Relaxed structures: RhAl3S6

Films of RhAl3S6 with (11-20) faces were cut to different thicknesses. Each has the bulk's composition, and bare surfaces. Indices refer to the conventional cell of the ordered crystal (R-3). The in-plane lattice was held at the bulk's, and all atoms relaxed.

RhAl3S6 (R-3), relaxed in HSE06:
{"group": "R-3", "cell": {"a": 5.983, "c": 16.835}, "sites": [["Al", "3a", 0, 0, 0], ["Al", "6c", 0, 0, 0.3189], ["Rh", "3b", 0, 0, 0.5], ["S", "18f", 0.0128, 0.6943, 0.5884]]}

RhAl3S6 (R-3), relaxed in PBEsol:
{"group": "R-3", "cell": {"a": 5.977, "c": 16.687}, "sites": [["Al", "3a", 0, 0, 0], ["Al", "6c", 0, 0, 0.3194], ["Rh", "3b", 0, 0, 0.5], ["S", "18f", 0.013, 0.6536, 0.254]]}

RhAl3S6 (R-3), relaxed in r2SCAN+D3(BJ)-ATM:
{"group": "R-3", "cell": {"a": 5.985, "c": 16.721}, "sites": [["Al", "3a", 0, 0, 0], ["Al", "6c", 0, 0, 0.3195], ["Rh", "3b", 0, 0, 0.5], ["S", "18f", 0.0116, 0.3571, 0.2545]]}

The (11-20) surface of RhAl3S6 (R-3), 6.0 Å film, relaxed in HSE06:
20
Lattice="8.8999 -0.0334 0 -0.8311 6.5362 0 0 0 18.2153" pbc="T T F"
S 4.444 5.326 6.36
S 1.824 2.779 6.631
S 8.186 0.927 6.702
Al 3.66 3.731 7.642
Al 6.138 5.754 7.738
Al 1.33 0.852 7.799
Rh -0.301 3.044 7.756
S 6.365 3.425 8.291
S 0.097 5.26 8.535
S 3.591 1.255 8.56
S 0.443 1.996 9.655
S 3.106 4.528 9.68
S 5.738 6.329 9.924
Al 2.704 2.4 10.416
Rh 4.335 0.207 10.46
Al 5.966 4 10.477
Al -0.457 6.056 10.573
S 4.748 2.291 11.513
S 2.21 0.472 11.585
S 7.659 4.428 11.855

The (11-20) surface of RhAl3S6 (R-3), 6.0 Å film, relaxed in PBEsol:
20
Lattice="8.864 -0.0002 0 -0.8035 6.4963 0 0 0 18.2153" pbc="T T F"
S 4.61 5.291 6.351
S 8.188 1.034 6.651
S 1.845 2.91 6.696
Al 3.855 3.66 7.632
Al 6.325 5.709 7.738
Al 1.327 0.922 7.777
Rh -0.279 3.038 7.823
S 6.332 3.315 8.359
S 3.568 1.255 8.488
S -0.087 5.266 8.489
S 0.462 1.993 9.727
S 3.314 4.479 9.726
S 5.759 6.429 9.856
Rh 4.309 0.21 10.392
Al 2.703 2.326 10.438
Al 5.765 4.035 10.477
Al -0.628 6.084 10.583
S 2.185 0.339 11.519
S 4.706 2.214 11.564
S 7.48 4.453 11.864

The (11-20) surface of RhAl3S6 (R-3), 6.0 Å film, relaxed in r2SCAN:
20
Lattice="8.9198 -0.0126 0 -0.8176 6.5422 0 0 0 18.2153" pbc="T T F"
S 4.437 5.32 6.367
S 1.814 2.792 6.615
S 8.169 0.936 6.695
Al 3.66 3.715 7.65
Al 6.137 5.767 7.728
Al 1.304 0.86 7.781
Rh -0.296 3.033 7.781
S 6.387 3.441 8.298
S 3.582 1.285 8.519
S 0.128 5.266 8.531
S 0.469 1.98 9.696
S 3.105 4.541 9.684
S 5.767 6.354 9.918
Rh 4.347 0.232 10.434
Al 2.747 2.405 10.434
Al 6.016 4.027 10.488
Al -0.426 6.092 10.565
S 4.802 2.316 11.52
S 2.237 0.473 11.6
S 7.717 4.474 11.848

The (11-20) surface of RhAl3S6 (R-3), 6.0 Å film, relaxed in r2SCAN+D3(BJ)-ATM:
20
Lattice="8.8787 -0.003 0 -0.8069 6.5082 0 0 0 18.2153" pbc="T T F"
S 4.425 5.318 6.374
S 1.825 2.789 6.622
S 8.141 0.942 6.679
Al 3.689 3.69 7.653
Al 6.134 5.748 7.726
Al 1.308 0.856 7.778
Rh -0.292 3.019 7.774
S 6.345 3.417 8.301
S 3.572 1.276 8.523
S 0.12 5.239 8.535
S 0.463 1.976 9.693
S 3.109 4.522 9.68
S 5.763 6.34 9.915
Rh 4.328 0.234 10.442
Al 2.728 2.396 10.438
Al 5.974 4.01 10.49
Al -0.46 6.071 10.562
S 4.774 2.307 11.536
S 2.211 0.463 11.593
S 7.683 4.44 11.842

The (11-20) surface of RhAl3S6 (R-3), 9.0 Å film, relaxed in HSE06:
30
Lattice="8.8999 -0.0334 0 -0.8311 6.5362 0 0 0 21.2038" pbc="T T F"
S 4.776 5.165 6.273
S 8.242 1.091 6.647
S 1.866 2.972 6.672
Al 3.976 3.56 7.589
Al 1.404 1.001 7.743
Al 6.416 5.707 7.674
Rh -0.331 3.151 7.772
S 6.304 3.276 8.515
S -0.195 5.42 8.489
S 3.569 1.226 8.694
S 0.433 2.118 9.612
S 3.296 4.404 9.628
S 5.835 6.382 9.807
Al 0 0 10.602
Rh 4.45 -0.017 10.602
Al 2.565 2.405 10.631
Al 5.504 4.098 10.573
S 2.234 0.121 11.397
S 4.773 2.099 11.576
S 7.636 4.384 11.592
S 4.499 5.276 12.51
S 8.264 1.083 12.715
S 1.765 3.227 12.689
Rh 8.4 3.352 13.431
Al 1.653 0.796 13.529
Al 6.665 5.502 13.461
Al 4.093 2.943 13.615
S 6.203 3.531 14.532
S -0.173 5.412 14.556
S 3.293 1.338 14.931

The (11-20) surface of RhAl3S6 (R-3), 9.0 Å film, relaxed in PBEsol:
30
Lattice="8.864 -0.0002 0 -0.8035 6.4963 0 0 0 21.2038" pbc="T T F"
S 4.748 5.167 6.266
S 8.198 1.11 6.65
S 1.855 2.98 6.676
Al 3.978 3.542 7.586
Al 1.395 1.001 7.747
Al 6.406 5.669 7.67
Rh -0.314 3.126 7.793
S 6.297 3.265 8.51
S -0.168 5.365 8.482
S 3.573 1.235 8.683
S 0.443 2.112 9.641
S 3.274 4.401 9.618
S 5.828 6.394 9.8
Al 0 0 10.602
Rh 4.432 0 10.602
Al 2.579 2.393 10.638
Al 5.481 4.104 10.565
S 2.233 0.102 11.404
S 4.786 2.095 11.586
S 7.618 4.385 11.563
S 4.487 5.261 12.521
S 8.228 1.131 12.722
S 1.763 3.231 12.694
Rh 8.374 3.37 13.41
Al 1.654 0.828 13.534
Al 6.666 5.495 13.456
Al 4.083 2.955 13.617
S 6.206 3.516 14.528
S -0.137 5.386 14.554
S 3.313 1.329 14.937

The (11-20) surface of RhAl3S6 (R-3), 9.0 Å film, relaxed in r2SCAN:
30
Lattice="8.9198 -0.0126 0 -0.8176 6.5422 0 0 0 21.2038" pbc="T T F"
S 4.778 5.195 6.275
S 8.247 1.105 6.629
S 1.879 2.991 6.645
Al 3.983 3.57 7.576
Al 1.398 1.018 7.723
Al 6.441 5.722 7.66
Rh -0.325 3.15 7.777
S 6.321 3.297 8.508
S -0.175 5.426 8.469
S 3.579 1.236 8.665
S 0.453 2.114 9.622
S 3.302 4.412 9.62
S 5.867 6.418 9.795
Al 0 0 10.602
Rh 4.46 -0.006 10.602
Al 2.585 2.406 10.635
Al 5.517 4.123 10.569
S 2.236 0.111 11.409
S 4.8 2.118 11.583
S 7.649 4.416 11.582
S 4.523 5.294 12.539
S 8.277 1.104 12.735
S 1.781 3.232 12.696
Rh 8.427 3.379 13.427
Al 1.661 0.807 13.544
Al 6.704 5.512 13.48
Al 4.12 2.96 13.628
S 6.224 3.539 14.558
S -0.144 5.424 14.575
S 3.324 1.335 14.929

The (11-20) surface of RhAl3S6 (R-3), 9.0 Å film, relaxed in r2SCAN+D3(BJ)-ATM:
30
Lattice="8.8787 -0.003 0 -0.8069 6.5082 0 0 0 21.2038" pbc="T T F"
S 4.764 5.171 6.28
S 8.208 1.104 6.626
S 1.878 2.979 6.647
Al 3.98 3.545 7.584
Al 1.396 1.01 7.726
Al 6.42 5.698 7.665
Rh -0.318 3.134 7.777
S 6.295 3.273 8.519
S -0.157 5.396 8.484
S 3.57 1.227 8.663
S 0.45 2.109 9.629
S 3.282 4.393 9.617
S 5.847 6.399 9.792
Al 0 0 10.602
Rh 4.439 -0.001 10.602
Al 2.577 2.396 10.634
Al 5.495 4.109 10.57
S 2.224 0.106 11.412
S 4.79 2.112 11.587
S 7.622 4.396 11.575
S 4.502 5.278 12.541
S 8.229 1.109 12.72
S 1.777 3.233 12.684
Rh 8.389 3.372 13.427
Al 1.651 0.807 13.539
Al 6.676 5.495 13.478
Al 4.092 2.96 13.62
S 6.194 3.526 14.557
S -0.136 5.402 14.578
S 3.308 1.334 14.924

The (11-20) surface of RhAl3S6 (R-3), 12.0 Å film, relaxed in HSE06:
40
Lattice="8.8999 -0.0334 0 -0.8311 6.5362 0 0 0 24.1924" pbc="T T F"
S 4.758 5.2 6.252
S 8.254 1.093 6.641
S 1.875 2.967 6.681
Al 3.954 3.624 7.585
Al 6.398 5.727 7.661
Al 1.394 1 7.761
Rh -0.322 3.152 7.778
S 6.307 3.307 8.493
S -0.197 5.414 8.491
S 3.566 1.224 8.694
S 0.426 2.114 9.63
S 3.279 4.431 9.63
S 5.805 6.421 9.767
Rh 4.409 0.025 10.592
Al 2.59 2.381 10.591
Al 5.564 4.133 10.56
Al 8.058 6.423 10.582
S 2.198 0.129 11.44
S 4.743 2.17 11.585
S 7.599 4.427 11.733
S 4.504 5.327 12.459
S 8.192 1.048 12.608
S 1.836 3.122 12.753
Al 1.445 0.87 13.601
Rh -0.375 3.227 13.6
Al 4.045 3.331 13.611
Al 6.539 5.621 13.632
S 6.298 3.333 14.425
S 3.608 1.137 14.562
S -0.076 5.356 14.563
S 0.469 2.027 15.499
S 3.4 4.374 15.702
S 5.796 6.447 15.699
Rh 4.356 0.099 16.414
Al 2.64 2.251 16.431
Al 5.705 4.028 16.531
Al -0.751 6.164 16.607
S 2.159 0.285 17.511
S 4.68 2.125 17.551
S 7.345 4.554 17.94

The (11-20) surface of RhAl3S6 (R-3), 12.0 Å film, relaxed in PBEsol:
40
Lattice="8.864 -0.0002 0 -0.8035 6.4963 0 0 0 24.1924" pbc="T T F"
S 4.736 5.173 6.248
S 8.202 1.11 6.649
S 1.857 2.975 6.686
Al 3.956 3.584 7.594
Al 6.386 5.683 7.659
Al 1.381 1.002 7.764
Rh -0.307 3.121 7.809
S 6.305 3.293 8.505
S -0.169 5.356 8.486
S 3.567 1.24 8.674
S 3.263 4.433 9.625
S 0.432 2.101 9.668
S 5.801 6.43 9.761
Rh 4.391 0.053 10.589
Al 2.599 2.377 10.6
Al 5.546 4.144 10.562
Al 8.052 6.409 10.576
S 2.196 0.114 11.44
S 4.753 2.174 11.594
S 7.596 4.412 11.732
S 4.495 5.332 12.46
S 8.141 1.074 12.599
S 1.834 3.134 12.752
Al 1.432 0.871 13.593
Rh -0.361 3.195 13.604
Al 4.039 3.335 13.616
Al 6.545 5.6 13.63
S 6.29 3.314 14.431
S 3.598 1.147 14.525
S -0.036 5.311 14.568
S 0.463 2.008 15.519
S 3.396 4.388 15.706
S 5.786 6.451 15.687
Rh 4.337 0.127 16.383
Al 2.649 2.246 16.429
Al 5.705 4.061 16.534
Al -0.729 6.161 16.598
S 2.173 0.273 17.507
S 4.692 2.138 17.543
S 7.354 4.572 17.945

The (11-20) surface of RhAl3S6 (R-3), 12.0 Å film, relaxed in r2SCAN:
40
Lattice="8.9198 -0.0126 0 -0.8176 6.5422 0 0 0 24.1924" pbc="T T F"
S 4.763 5.221 6.246
S 8.256 1.108 6.618
S 1.887 2.983 6.649
Al 3.962 3.628 7.568
Al 6.421 5.743 7.64
Al 1.385 1.018 7.736
Rh -0.317 3.15 7.779
S 6.326 3.328 8.485
S -0.177 5.421 8.469
S 3.572 1.236 8.659
S 0.444 2.11 9.637
S 3.283 4.441 9.614
S 5.836 6.453 9.747
Rh 4.415 0.041 10.58
Al 2.61 2.385 10.587
Al 5.581 4.162 10.554
Al 8.09 6.449 10.573
S 2.198 0.123 11.443
S 4.77 2.193 11.581
S 7.627 4.446 11.718
S 4.526 5.349 12.475
S 8.201 1.06 12.611
S 1.853 3.142 12.75
Al 1.441 0.88 13.605
Rh -0.364 3.224 13.613
Al 4.063 3.345 13.619
Al 6.572 5.633 13.638
S 6.317 3.341 14.445
S 3.607 1.154 14.556
S -0.05 5.366 14.579
S 0.479 2.029 15.534
S 3.41 4.386 15.723
S 5.828 6.467 15.707
Rh 4.368 0.114 16.413
Al 2.666 2.247 16.456
Al 5.732 4.052 16.552
Al -0.728 6.179 16.624
S 2.164 0.282 17.543
S 4.715 2.145 17.575
S 7.39 4.574 17.946

The (11-20) surface of RhAl3S6 (R-3), 12.0 Å film, relaxed in r2SCAN+D3(BJ)-ATM:
40
Lattice="8.8787 -0.003 0 -0.8069 6.5082 0 0 0 24.1924" pbc="T T F"
S 4.744 5.197 6.259
S 8.216 1.105 6.62
S 1.884 2.971 6.655
Al 3.959 3.6 7.583
Al 6.399 5.716 7.65
Al 1.383 1.009 7.743
Rh -0.31 3.132 7.785
S 6.299 3.305 8.501
S -0.159 5.389 8.488
S 3.564 1.23 8.66
S 0.442 2.103 9.649
S 3.264 4.422 9.617
S 5.818 6.434 9.751
Rh 4.397 0.046 10.585
Al 2.602 2.374 10.593
Al 5.558 4.148 10.561
Al 8.062 6.426 10.579
S 2.188 0.114 11.451
S 4.762 2.185 11.589
S 7.601 4.424 11.713
S 4.507 5.334 12.479
S 8.152 1.065 12.604
S 1.848 3.139 12.741
Al 1.434 0.878 13.599
Rh -0.361 3.207 13.607
Al 4.046 3.332 13.613
Al 6.55 5.61 13.632
S 6.29 3.323 14.441
S 3.594 1.149 14.543
S -0.035 5.339 14.575
S 0.472 2.023 15.533
S 3.387 4.371 15.704
S 5.808 6.453 15.692
Rh 4.346 0.121 16.408
Al 2.653 2.244 16.45
Al 5.709 4.041 16.543
Al -0.73 6.161 16.61
S 2.152 0.281 17.537
S 4.699 2.145 17.572
S 7.364 4.561 17.934
